Relaxed structures: TiSi

Films of TiSi with (100) faces were cut to different thicknesses. Each has the bulk's composition, and bare surfaces. The in-plane lattice was held at the bulk's, and all atoms relaxed.

The (100) surface of TiSi (Cmmm), 3.6 Å film, relaxed in PBEsol (Quantum ESPRESSO):
4
Lattice="3.7837 0 0 0 4.1313 0 0 0 14.8073" pbc="T T F"
Ti 0 1.856 6.402
Si 1.892 3.922 6.545
Si 1.892 1.856 8.263
Ti 0 3.922 8.405

The (100) surface of TiSi (Cmmm), 3.6 Å film, relaxed in PBE (CP2K):
4
Lattice="3.7928 0 0 0 4.2211 0 0 0 14.8073" pbc="T T F"
Ti 0 1.896 6.402
Si 1.896 4.007 6.518
Si 1.896 1.896 8.289
Ti 0 4.007 8.405

The (100) surface of TiSi (Cmmm), 5.4 Å film, relaxed in PBE (CP2K):
6
Lattice="3.7928 0 0 0 4.2211 0 0 0 16.6146" pbc="T T F"
Si 1.896 4.007 6.446
Ti 0 1.896 6.487
Si 1.896 1.896 8.307
Ti 0 4.007 8.307
Ti 0 1.896 10.127
Si 1.896 4.007 10.169

The (100) surface of TiSi (Cmmm), 7.2 Å film, relaxed in PBE (CP2K):
8
Lattice="3.7928 0 0 0 4.2211 0 0 0 18.4218" pbc="T T F"
Ti 0 1.896 6.46
Si 1.896 4.007 6.457
Si 1.896 1.896 8.226
Ti 0 4.007 8.359
Ti 0 1.896 10.063
Si 1.896 4.007 10.196
Si 1.896 1.896 11.964
Ti 0 4.007 11.962

The (100) surface of TiSi (Cmmm), 9.0 Å film, relaxed in PBE (CP2K):
10
Lattice="3.7928 0 0 0 4.2211 0 0 0 20.2291" pbc="T T F"
Ti 0 1.896 6.443
Si 1.896 4.007 6.436
Si 1.896 1.896 8.225
Ti 0 4.007 8.335
Ti 0 1.896 10.115
Si 1.896 4.007 10.115
Ti 0 4.007 11.894
Si 1.896 1.896 12.004
Ti 0 1.896 13.786
Si 1.896 4.007 13.793
